Tetragonal Lu4ScGa5 from first principles

This crystal was built from La4ScIn5 (P4/mmm) by replacing La by Lu, then replacing In by Ga.

VASP relaxed the cell in r2SCAN, with PBE PAW potentials (Sc_sv, Ga_d, Lu), a 500 eV cutoff, Gaussian smearing of 0.1 eV. A copy was also relaxed with PBEsol (VASP) and the machine-learned potential PET-OMat-S.

Computing times, on virtual CPUs of a shared Intel Xeon server
Method | k-points | One run
r2SCAN (VASP) | 10×10×2 | 3.1 min on 8 CPUs
PBEsol (VASP) | 10×10×2 | 2.5 min on 8 CPUs
MS-B86bl (VASP) | 10×10×2 | 4.8 min on 6 CPUs
PET-OMat-S | n/a | under 1 s on 1 CPU
One run is the wall time to compute the 10-atom cell from scratch, at fixed geometry with those k-points, plus any analysis of its bands, orbitals and charges, which differs between methods.

The cell's proportions changed by 28% as it relaxed. The density of states is a broadened average over interpolated bands, and can be 20% or more from the value at the Fermi level itself.

The crystal is tetragonal (P4/mmm). Its primitive cell in extended XYZ format, in Å:
10
Lattice="3.442 0 0 0 3.442 0 0 0 17.2517" pbc="T T T"
Sc 0 0 0
Ga 1.721 1.721 8.626
Ga 1.721 1.721 1.582
Ga 1.721 1.721 15.67
Ga 1.721 1.721 5.098
Ga 1.721 1.721 12.154
Lu 0 0 3.353
Lu 0 0 13.899
Lu 0 0 6.863
Lu 0 0 10.389

Property | Method and value
Formation energy (eV/atom) | r2SCAN gives −0.601, PBEsol gives −0.580, PET-OMat-S gives −0.539
Volume per atom (Å³) | r2SCAN gives 20.44, PBEsol gives 19.87, PET-OMat-S gives 20.89
Bulk modulus (GPa) | PET-OMat-S gives 65
Density of states at E_F (states/eV per atom) | r2SCAN gives 0.42, PBEsol gives 0.44

It has no band gap in r2SCAN.

At 0 K, PET-OMat-S finds no imaginary vibration in a supercell of 40 atoms.